Crystal record: Ba2IrRhBi2F2 (P-4m2)

Ba2IrRhBi2F2 was modelled from BaRhSbF (P4/nmm) by replacing 50% of the Rh by Ir in an ordered pattern, then replacing Sb by Bi.

The geometry is from r2SCAN (VASP, 520 eV cutoff) under symmetry constraints. Single-point runs followed with the hybrid HSE06 (VASP). Values from PBEsol (GPAW) and the machine-learned potential PET-MAD-S 1.6 follow a separate relaxation.

Computing times, on virtual CPUs of a shared Intel Xeon server
Method | k-points | One run
r2SCAN (VASP) | 9×9×4 | not given
r2SCAN (GPAW) | 9×9×4 | 3.7 min on 8 CPUs
PBEsol (GPAW) | 9×9×4 | 2 min on 4 CPUs
HSE06 (VASP) | 8×8×4 | not given
PET-MAD-S 1.6 | n/a | under 1 s on 1 CPU
PBEsol+DMFT (w2dynamics) | 8×8×4 | not given
One run is the wall time to compute the 8-atom cell from scratch, at fixed geometry with those k-points, plus any analysis of its bands, orbitals and charges, which differs between methods. HSE06 (VASP) takes its exact exchange from every second k-point along each axis. DMFT's k-points and times are for primitive cells, which can have fewer atoms, and one run covers its bands and all the iterations of its loop.

HSE06 tends to make a metal's bands too wide and its moments too large, so a GGA is often nearer to measurement. The density of states is a broadened average over interpolated bands, and can be 20% or more from the value at the Fermi level itself.

data_Ba2IrRhBi2F2
_symmetry_space_group_name_H-M 'P-4m2'
_symmetry_Int_Tables_number 115
_cell_length_a 4.549
_cell_length_b 4.549
_cell_length_c 9.1
_cell_angle_alpha 90
_cell_angle_beta 90
_cell_angle_gamma 90
loop_
_atom_site_label
_atom_site_fract_x
_atom_site_fract_y
_atom_site_fract_z
F1 0 0 0.5
F2 0.5 0.5 0.5
Ir1 0 0 0
Rh1 0.5 0.5 0
Bi1 0.5 0 0.1581
Ba1 0 0.5 0.3453

Property | Method and value
Formation energy (eV/atom) | r2SCAN gives −1.820, PBEsol gives −1.616, PET-MAD-S 1.6 gives −1.825
Volume per atom (Å³) | r2SCAN gives 23.54, PBEsol gives 22.95, PET-MAD-S 1.6 gives 23.35
Bulk modulus (GPa) | PET-MAD-S 1.6 gives 54
Density of states at E_F (states/eV per atom) | r2SCAN gives 0.55, HSE06 gives 0.33, PBEsol gives 0.57

It has no band gap in r2SCAN, and the states at the Fermi level are mainly Rh d and Ir d. It has none in HSE06 either. Dynamical mean-field theory (PBEsol+DMFT in w2dynamics; U = 4.5 eV and J = 0.67 eV on Rh d; a static U of 12 eV on F p) describes the paramagnet at 600 K. Such results depend on U and J, and some true Mott insulators stay metals. The paramagnet is a Fermi liquid. It has a mass enhancement of 1.0 and no large unscreened d moment.

At 0 K, PET-MAD-S 1.6 finds no imaginary vibration in a supercell of 32 atoms.